Relaxed structures: WMo2Se2Te4

Biaxial strain was applied to WMo2Se2Te4 in the (0001) plane. Positive strain is tensile. Indices refer to the conventional cell of the ordered crystal (P-6m2). The atoms and the rest of the lattice relaxed, so that the only stress is the imposed one.

WMo2Se2Te4 (P-6m2), relaxed in LDA (GPAW):
{"group": "P-6m2", "cell": {"a": 3.384, "c": 21.064}, "sites": [["Mo", "2h", "1/3", "2/3", 0.314], ["Se", "2h", "1/3", "2/3", 0.0768], ["Te", "2g", 0, 0, 0.2275], ["Te", "2g", 0, 0, 0.4004], ["W", "1a", 0, 0, 0]]}

WMo2Se2Te4 (P-6m2), -1.5% biaxial strain in the (0001) plane, relaxed in r2SCAN+rVV10 (our DFT code):
{"group": "P-6m2", "cell": {"a": 3.399, "c": 21.667}, "sites": [["Mo", "2h", "1/3", "2/3", 0.317], ["Se", "2h", "1/3", "2/3", 0.0753], ["Te", "2g", 0, 0, 0.2316], ["Te", "2g", 0, 0, 0.4023], ["W", "1a", 0, 0, 0]]}

WMo2Se2Te4 (P-6m2), -1.5% biaxial strain in the (0001) plane, relaxed in rVV10 (our DFT code):
{"group": "P-6m2", "cell": {"a": 3.454, "c": 21.639}, "sites": [["Mo", "2h", "1/3", "2/3", 0.3182], ["Se", "2h", "1/3", "2/3", 0.0768], ["Te", "2g", 0, 0, 0.2313], ["Te", "2g", 0, 0, 0.4051], ["W", "1a", 0, 0, 0]]}

WMo2Se2Te4 (P-6m2), -1.5% biaxial strain in the (0001) plane, relaxed in LDA (GPAW):
{"group": "P-6m2", "cell": {"a": 3.333, "c": 21.207}, "sites": [["Mo", "2h", "1/3", "2/3", 0.3142], ["Se", "2h", "1/3", "2/3", 0.0771], ["Te", "2g", 0, 0, 0.2273], ["Te", "2g", 0, 0, 0.4011], ["W", "1a", 0, 0, 0]]}

WMo2Se2Te4 (P-6m2), -3% biaxial strain in the (0001) plane, relaxed in r2SCAN+rVV10 (our DFT code):
{"group": "P-6m2", "cell": {"a": 3.348, "c": 21.805}, "sites": [["Mo", "2h", "1/3", "2/3", 0.3173], ["Se", "2h", "1/3", "2/3", 0.0756], ["Te", "2g", 0, 0, 0.2315], ["Te", "2g", 0, 0, 0.4031], ["W", "1a", 0, 0, 0]]}

WMo2Se2Te4 (P-6m2), -3% biaxial strain in the (0001) plane, relaxed in rVV10 (our DFT code):
{"group": "P-6m2", "cell": {"a": 3.402, "c": 21.796}, "sites": [["Mo", "2h", "1/3", "2/3", 0.3185], ["Se", "2h", "1/3", "2/3", 0.077], ["Te", "2g", 0, 0, 0.2312], ["Te", "2g", 0, 0, 0.4058], ["W", "1a", 0, 0, 0]]}

WMo2Se2Te4 (P-6m2), -3% biaxial strain in the (0001) plane, relaxed in LDA (GPAW):
{"group": "P-6m2", "cell": {"a": 3.282, "c": 21.353}, "sites": [["Mo", "2h", "1/3", "2/3", 0.3145], ["Se", "2h", "1/3", "2/3", 0.0774], ["Te", "2g", 0, 0, 0.2271], ["Te", "2g", 0, 0, 0.4017], ["W", "1a", 0, 0, 0]]}

WMo2Se2Te4 (P-6m2), -4.5% biaxial strain in the (0001) plane, relaxed in r2SCAN+rVV10 (our DFT code):
{"group": "P-6m2", "cell": {"a": 3.296, "c": 21.945}, "sites": [["Mo", "2h", "1/3", "2/3", 0.3177], ["Se", "2h", "1/3", "2/3", 0.076], ["Te", "2g", 0, 0, 0.2314], ["Te", "2g", 0, 0, 0.4039], ["W", "1a", 0, 0, 0]]}

WMo2Se2Te4 (P-6m2), -4.5% biaxial strain in the (0001) plane, relaxed in rVV10 (our DFT code):
{"group": "P-6m2", "cell": {"a": 3.349, "c": 21.956}, "sites": [["Mo", "2h", "1/3", "2/3", 0.3188], ["Se", "2h", "1/3", "2/3", 0.0774], ["Te", "2g", 0, 0, 0.2312], ["Te", "2g", 0, 0, 0.4065], ["W", "1a", 0, 0, 0]]}

WMo2Se2Te4 (P-6m2), -4.5% biaxial strain in the (0001) plane, relaxed in LDA (GPAW):
{"group": "P-6m2", "cell": {"a": 3.231, "c": 21.505}, "sites": [["Mo", "2h", "1/3", "2/3", 0.3148], ["Se", "2h", "1/3", "2/3", 0.0778], ["Te", "2g", 0, 0, 0.2271], ["Te", "2g", 0, 0, 0.4025], ["W", "1a", 0, 0, 0]]}

WMo2Se2Te4 (P-6m2), -4.5% biaxial strain in the (0001) plane, other dimensions held, relaxed in r2SCAN+rVV10 (our DFT code):
{"group": "P-6m2", "cell": {"a": 3.296, "c": 21.533}, "sites": [["Mo", "2h", "1/3", "2/3", 0.318], ["Se", "2h", "1/3", "2/3", 0.0773], ["Te", "2g", 0, 0, 0.2302], ["Te", "2g", 0, 0, 0.4057], ["W", "1a", 0, 0, 0]]}

WMo2Se2Te4 (P-6m2), -4.5% biaxial strain in the (0001) plane, other dimensions held, relaxed in rVV10 (our DFT code):
{"group": "P-6m2", "cell": {"a": 3.349, "c": 21.483}, "sites": [["Mo", "2h", "1/3", "2/3", 0.3188], ["Se", "2h", "1/3", "2/3", 0.0789], ["Te", "2g", 0, 0, 0.2295], ["Te", "2g", 0, 0, 0.4082], ["W", "1a", 0, 0, 0]]}

WMo2Se2Te4 (P-6m2), -4.5% biaxial strain in the (0001) plane, other dimensions held, relaxed in LDA (GPAW):
{"group": "P-6m2", "cell": {"a": 3.231, "c": 21.072}, "sites": [["Mo", "2h", "1/3", "2/3", 0.316], ["Se", "2h", "1/3", "2/3", 0.0793], ["Te", "2g", 0, 0, 0.2266], ["Te", "2g", 0, 0, 0.4053], ["W", "1a", 0, 0, 0]]}
